Relaxed structures: Ti4MoN5

One point defect at a time was put into Ti4MoN5: N vacancy (next to 2 Mo and 4 Ti); Ti vacancy (site 1 of 2); Ti vacancy (site 2 of 2). The perfect cell has 30 atoms. Its lattice was held, and the atoms relaxed.

Ti4MoN5 (C2/m), relaxed in r2SCAN (VASP):
{"group": "C2/m", "cell": {"a": 10.006, "b": 2.994, "c": 7.425, "beta": 119.91}, "sites": [["Mo", "2c", 0, 0, 0.5], ["N", "2a", 0, 0, 0], ["N", "4i", 0.1067, 0.5, 0.3926], ["N", "4i", 0.2043, 0, 0.8099], ["Ti", "4i", 0.0945, 0.5, 0.8894], ["Ti", "4i", 0.2132, 0, 0.3022]]}

A neutral N vacancy (next to 2 Mo and 4 Ti) in Ti4MoN5 (C2/m), 30-atom cell, relaxed in r2SCAN (VASP):
29
Lattice="5.0032 -4.4905 -0.0247 5.0032 4.4905 -0.0247 -3.6704 0 6.4545" pbc="T T T"
N 5.012 -1.495 -0.024
N 5.012 1.495 -0.024
Ti 3.66 -3.002 0.666
Ti 3.643 0 0.68
Ti 3.66 3.002 0.666
N 2.26 -1.484 1.216
N 7.265 0 1.229
N 2.26 1.484 1.216
Ti 6.015 -1.545 1.924
Ti 0.947 0 1.949
Ti 6.015 1.545 1.924
N 4.582 -2.9 2.517
N 4.58 0 2.513
N 4.582 2.9 2.517
Mo 3.066 -1.405 3.244
Mo -1.656 0 3.225
Mo 3.066 1.405 3.244
N 1.76 -3.042 3.876
N 1.76 3.042 3.876
Ti 5.316 0 4.441
Ti 0.354 -1.495 4.473
Ti 0.354 1.495 4.473
N 4.084 -1.492 5.181
N -0.922 0 5.236
N 4.084 1.492 5.181
Ti 2.69 -2.981 5.708
Ti 2.671 0 5.723
Ti 2.69 2.981 5.708
N -3.667 0 6.451

A neutral N vacancy (next to 2 Mo and 4 Ti) in Ti4MoN5 (C2/m), 30-atom cell, relaxed in PBEsol (VASP):
29
Lattice="4.9587 -4.4621 -0.0171 4.9587 4.4621 -0.0171 -3.6284 0 6.391" pbc="T T T"
Ti 3.614 -2.95 0.663
Ti 3.587 0 0.695
Ti 3.614 2.95 0.663
N 2.231 -1.48 1.224
N 7.214 0 1.205
N 2.231 1.48 1.224
Ti 0.935 0 1.846
Ti 5.958 -1.496 1.899
Ti 5.958 1.496 1.899
N 4.569 -3.004 2.523
N 4.573 0 2.496
N 4.569 3.004 2.523
Mo 3.171 -1.49 3.166
Mo 8.049 0 3.201
Mo 3.171 1.49 3.166
N 1.702 -2.969 3.857
N 1.702 2.969 3.857
Ti 5.267 0 4.427
Ti 0.362 -1.539 4.47
Ti 0.362 1.539 4.47
N 4.037 -1.48 5.136
N -0.875 0 5.141
N 4.037 1.48 5.136
Ti 2.7 -2.981 5.663
Ti 2.7 2.981 5.663
Ti 2.688 0 5.752
N 6.294 0 6.338
N 1.335 -1.48 6.373
N 1.335 1.48 6.373

A neutral Ti vacancy (site 1 of 2) in Ti4MoN5 (C2/m), 30-atom cell, relaxed in r2SCAN (VASP):
29
Lattice="5.0032 -4.4905 -0.0247 5.0032 4.4905 -0.0247 -3.6704 0 6.4545" pbc="T T T"
N 4.962 -1.556 0.018
N 4.962 1.556 0.018
Ti 3.711 0 0.6
Ti 3.578 -3.026 0.687
Ti 3.578 3.026 0.687
N 2.248 -1.494 1.2
N 2.248 1.494 1.2
N 7.274 0 1.278
Ti 6.007 -1.461 1.881
Ti 1.002 0 1.906
Ti 6.007 1.461 1.881
N 4.615 -3.017 2.53
N 4.558 0 2.517
N 4.615 3.017 2.53
Mo 3.113 -1.544 3.2
Mo 3.113 1.544 3.2
Mo -1.85 0 3.333
N 1.794 0 3.848
N 1.682 -3.033 3.905
N 1.682 3.033 3.905
Ti 0.519 -1.447 4.486
Ti 5.173 0 4.514
Ti 0.519 1.447 4.486
N 4.118 -1.576 5.137
N 4.118 1.576 5.137
N -0.858 0 5.231
Ti 2.692 -2.931 5.72
Ti 2.692 2.931 5.72
N 6.31 0 6.373

A neutral Ti vacancy (site 1 of 2) in Ti4MoN5 (C2/m), 30-atom cell, relaxed in PBEsol (VASP):
29
Lattice="4.9587 -4.4621 -0.0171 4.9587 4.4621 -0.0171 -3.6284 0 6.391" pbc="T T T"
N 4.926 -1.537 0.018
N 4.926 1.537 0.018
Ti 3.669 0 0.6
Ti 3.541 -3.013 0.662
Ti 3.541 3.013 0.662
N 2.233 -1.485 1.212
N 2.233 1.485 1.212
N 7.2 0 1.268
Ti 5.934 -1.453 1.859
Ti 0.971 0 1.893
Ti 5.934 1.453 1.859
N 4.566 -2.991 2.512
N 4.512 0 2.507
N 4.566 2.991 2.512
Mo 3.101 -1.529 3.192
Mo 3.101 1.529 3.192
Mo -1.815 0 3.282
N 1.807 0 3.83
N 1.69 -3.014 3.864
N 1.69 3.014 3.864
Ti 0.522 -1.435 4.454
Ti 5.176 0 4.476
Ti 0.522 1.435 4.454
N 4.081 -1.556 5.098
N 4.081 1.556 5.098
N -0.856 0 5.175
Ti 2.675 -2.918 5.688
Ti 2.675 2.918 5.688
N 6.269 0 6.329

A neutral Ti vacancy (site 2 of 2) in Ti4MoN5 (C2/m), 30-atom cell, relaxed in r2SCAN (VASP):
29
Lattice="5.0032 -4.4905 -0.0247 5.0032 4.4905 -0.0247 -3.6704 0 6.4545" pbc="T T T"
N 0.028 0 0.11
Ti 3.662 -3.029 0.586
Ti 3.662 3.029 0.586
Ti 3.628 0 0.708
N 2.261 -1.488 1.229
N 7.258 0 1.178
N 2.261 1.488 1.229
Ti 6.025 -1.467 2.002
Ti 1.002 0 1.998
Ti 6.025 1.467 2.002
N 4.597 -2.983 2.504
N 4.668 0 2.452
N 4.597 2.983 2.504
Mo 3.222 -1.436 3.205
Mo 8.101 0 3.199
Mo 3.222 1.436 3.205
N 1.757 -2.954 3.895
N 1.714 0 3.908
N 1.757 2.954 3.895
Ti 0.323 -1.597 4.502
Ti 0.323 1.597 4.502
N 4.042 -1.534 5.21
N -0.916 0 5.17
N 4.042 1.534 5.21
Ti 2.603 -3.047 5.692
Ti 2.753 0 5.656
Ti 2.603 3.047 5.692
N 1.323 -1.505 6.401
N 1.323 1.505 6.401

A neutral Ti vacancy (site 2 of 2) in Ti4MoN5 (C2/m), 30-atom cell, relaxed in PBEsol (VASP):
29
Lattice="4.9587 -4.4621 -0.0171 4.9587 4.4621 -0.0171 -3.6284 0 6.391" pbc="T T T"
N 0.024 0 0.098
Ti 3.62 -3.005 0.58
Ti 3.62 3.005 0.58
Ti 3.592 0 0.686
N 2.242 -1.486 1.226
N 7.193 0 1.194
N 2.242 1.486 1.226
Ti 5.945 -1.462 1.977
Ti 0.989 0 1.969
Ti 5.945 1.462 1.977
N 4.547 -2.97 2.493
N 4.607 0 2.472
N 4.547 2.97 2.493
Mo 3.196 -1.44 3.179
Mo 8.038 0 3.187
Mo 3.196 1.44 3.179
N 1.75 -2.951 3.858
N 1.72 0 3.873
N 1.75 2.951 3.858
Ti 0.356 -1.582 4.462
Ti 0.356 1.582 4.462
N 4.024 -1.514 5.147
N -0.895 0 5.118
N 4.024 1.514 5.147
Ti 2.734 0 5.633
Ti 2.603 -3.027 5.661
Ti 2.603 3.027 5.661
N 1.327 -1.491 6.356
N 1.327 1.491 6.356
